Relaxed structures: Cr15Ge

A second Ge atom was put on Cr sites at different distances from the first, in Ge-doped Cr. All runs used one cell of 16 atoms, in which the atoms and the lattice relaxed.

Cr15Ge (Pm-3m), spin-polarized, relaxed in PBEsol (our DFT code):
{"group": "Pm-3m", "cell": {"a": 5.653}, "sites": [["Cr", "1b", 0.5, 0.5, 0.5], ["Cr", "3c", 0, 0.5, 0.5], ["Cr", "3d", 0, 0, 0.5], ["Cr", "8g", 0.2544, 0.2544, 0.2544], ["Ge", "1a", 0, 0, 0]]}

Cr15Ge (Pm-3m), spin-polarized, relaxed in r2SCAN (our DFT code) (doubtful):
{"group": "Pm-3m", "cell": {"a": 5.922}, "sites": [["Cr", "1b", 0.5, 0.5, 0.5], ["Cr", "3c", 0, 0.5, 0.5], ["Cr", "3d", 0, 0, 0.5], ["Cr", "8g", 0.2524, 0.2524, 0.2524], ["Ge", "1a", 0, 0, 0]]}

Cr15Ge (Pm-3m), spin-polarized, relaxed in MS-PBEl (VASP) (doubtful):
{"group": "Pm-3m", "cell": {"a": 5.84}, "sites": [["Cr", "1b", 0.5, 0.5, 0.5], ["Cr", "3c", 0, 0.5, 0.5], ["Cr", "3d", 0, 0, 0.5], ["Cr", "8g", 0.2535, 0.2535, 0.2535], ["Ge", "1a", 0, 0, 0]]}

Cr7Ge (R-3m), close pair, spin-polarized, relaxed in PBEsol (our DFT code):
{"group": "R-3m", "cell": {"a": 8.02, "c": 9.883}, "sites": [["Cr", "6c", 0, 0, 0.3814], ["Cr", "18h", 0.0045, 0.5022, 0.1225], ["Cr", "18h", 0.0058, 0.5029, 0.3755], ["Ge", "6c", 0, 0, 0.1331]]}

Cr7Ge (R-3m), close pair, spin-polarized, relaxed in r2SCAN (our DFT code) (doubtful: the run may have ended in a false, metastable or unconverged electronic or spin state):
{"group": "R-3m", "cell": {"a": 8.059, "c": 9.927}, "sites": [["Cr", "6c", 0, 0, 0.3815], ["Cr", "18h", 0.0043, 0.5022, 0.1223], ["Cr", "18h", 0.0058, 0.5029, 0.3755], ["Ge", "6c", 0, 0, 0.1332]]}

Cr7Ge (R-3m), close pair, spin-polarized, relaxed in MS-PBEl (VASP) (doubtful: the run may have ended in a false, metastable or unconverged electronic or spin state):
{"group": "R-3m", "cell": {"a": 8.039, "c": 9.899}, "sites": [["Cr", "6c", 0, 0, 0.3819], ["Cr", "18h", 0.0048, 0.5024, 0.1221], ["Cr", "18h", 0.0061, 0.5031, 0.3754], ["Ge", "6c", 0, 0, 0.1334]]}

Cr7Ge (P4/mmm), middle pair, spin-polarized, relaxed in PBEsol (our DFT code) (doubtful):
{"group": "P4/mmm", "cell": {"a": 4.006, "c": 5.762}, "sites": [["Cr", "1b", 0, 0, 0.5], ["Cr", "1c", 0.5, 0.5, 0], ["Cr", "1d", 0.5, 0.5, 0.5], ["Cr", "4i", 0, 0.5, 0.2615], ["Ge", "1a", 0, 0, 0]]}

Cr7Ge (P4/mmm), middle pair, spin-polarized, relaxed in r2SCAN (our DFT code) (doubtful):
{"group": "P4/mmm", "cell": {"a": 4.192, "c": 5.95}, "sites": [["Cr", "1b", 0, 0, 0.5], ["Cr", "1c", 0.5, 0.5, 0], ["Cr", "1d", 0.5, 0.5, 0.5], ["Cr", "4i", 0, 0.5, 0.2557], ["Ge", "1a", 0, 0, 0]]}

Cr7Ge (P4/mmm), middle pair, spin-polarized, relaxed in MS-PBEl (VASP) (doubtful):
{"group": "P4/mmm", "cell": {"a": 4.128, "c": 5.877}, "sites": [["Cr", "1b", 0, 0, 0.5], ["Cr", "1c", 0.5, 0.5, 0], ["Cr", "1d", 0.5, 0.5, 0.5], ["Cr", "4i", 0, 0.5, 0.2594], ["Ge", "1a", 0, 0, 0]]}

Cr7Ge (Im-3m), far pair, spin-polarized, relaxed in PBEsol (our DFT code) (doubtful):
{"group": "Im-3m", "cell": {"a": 5.708}, "sites": [["Cr", "6b", 0, 0, 0.5], ["Cr", "8c", 0.25, 0.25, 0.25], ["Ge", "2a", 0, 0, 0]]}

Cr7Ge (Im-3m), far pair, spin-polarized, relaxed in r2SCAN (our DFT code) (doubtful):
{"group": "Im-3m", "cell": {"a": 5.963}, "sites": [["Cr", "6b", 0, 0, 0.5], ["Cr", "8c", 0.25, 0.25, 0.25], ["Ge", "2a", 0, 0, 0]]}

Cr7Ge (Im-3m), far pair, spin-polarized, relaxed in MS-PBEl (VASP) (doubtful):
{"group": "Im-3m", "cell": {"a": 5.885}, "sites": [["Cr", "6b", 0, 0, 0.5], ["Cr", "8c", 0.25, 0.25, 0.25], ["Ge", "2a", 0, 0, 0]]}
